Tetragonal V4Ni4B2Si5 from first principles

The starting structure is that of Co4Nb4Si7 (I4/mmm), with Nb replaced by V, the Si on one of its sites replaced by B, and Co replaced by Ni.

Method
VASP relaxed the atoms and the lattice in PBE, with PBE PAW potentials (B, Si, V_pv, Ni_pv), a 520 eV cutoff, Gaussian smearing of 0.1 eV and 6×6×6 k-points along the computed cell's own vectors. The spins are collinear and spin–orbit coupling is left out, so no moment has an orbital part. An atom's moment is the part within a sphere round it, so the atoms' moments needn't add up to the cell's.

Computing times, on virtual CPUs of a shared server
Method | k-points | Work | Runs | Total CPU time
PBE (VASP) | 6×6×6 | 1 cell of 30 atoms, relaxed | 2 | 5.8 h
A total includes any relaxation, mostly from another method's geometry, and further runs for band edges, spin states, other properties or references, whose cells and meshes can differ.

A machine-learned potential finds that the relaxed structure, once disturbed, distorts and gains about 12 meV per atom or more. The PBE formation energy is against the pure elements, each relaxed by the same method, and has no fitted corrections. In a test on known compounds, such values lay typically 0.05 eV per atom from measured enthalpies, and over 0.18 in one case of ten. It doesn't show whether the crystal is stable against other compounds.

Results
Net spin moment of the 30-atom cell: PBE gives 0.00 μB
Formation energy: PBE gives −0.343 eV/atom
Volume: PBE gives 11.48 Å³ per atom

In PBE the state given has no atom with a moment of 0.1 μB or more, and no gap or one of under 0.1 eV. Its spins started with sizes of 2.5 μB on V and 1.5 μB on Ni. The crystal was relaxed from a start with parallel spins. No antiparallel start was tried, and one might keep its moments. The relaxation kept the symmetry of the atoms and their starting spins. Any distortions of under 0.02 Å were then averaged out.

Structure
The crystal is tetragonal (I4/mmm). Its 30-atom cell in extended XYZ format, in Å:
30
Lattice="-5.9992 5.9992 2.3916 5.9992 -5.9992 2.3916 5.9992 5.9992 -2.3916" pbc="T T T"
B 0 3.254 0
B 0 8.745 0
B 8.745 0 0
B 3.254 0 0
Si 3.596 3.596 0
Si 2.403 2.403 2.392
Si 2.403 -2.403 2.392
Si -2.403 2.403 2.392
Si 5.999 1.129 0
Si 0 4.87 2.392
Si 4.87 0 2.392
Si 1.129 5.999 0
Si 0 0 1.192
Si 0 0 3.591
V 5.999 3.714 0
V 0 2.285 2.392
V 2.285 0 2.392
V 3.714 5.999 0
V 1.585 1.585 0
V 4.414 4.414 2.392
V 4.414 -4.414 2.392
V -4.414 4.414 2.392
Ni 7.79 1.79 1.196
Ni 4.209 -1.79 1.196
Ni -1.79 7.79 1.196
Ni 1.79 4.209 1.196
Ni -1.79 4.209 1.196
Ni 1.79 7.79 1.196
Ni 7.79 -1.79 1.196
Ni 4.209 1.79 1.196

Spin moments in μB, in the same order of atoms:
PBE: 0.00 0.00 0.00 0.00 0.00 0.00 0.00 0.00 0.00 0.00 0.00 0.00 0.00 0.00 0.00 0.00 0.00 0.00 0.00 0.00 0.00 0.00 0.00 0.00 0.00 0.00 0.00 0.00 0.00 0.00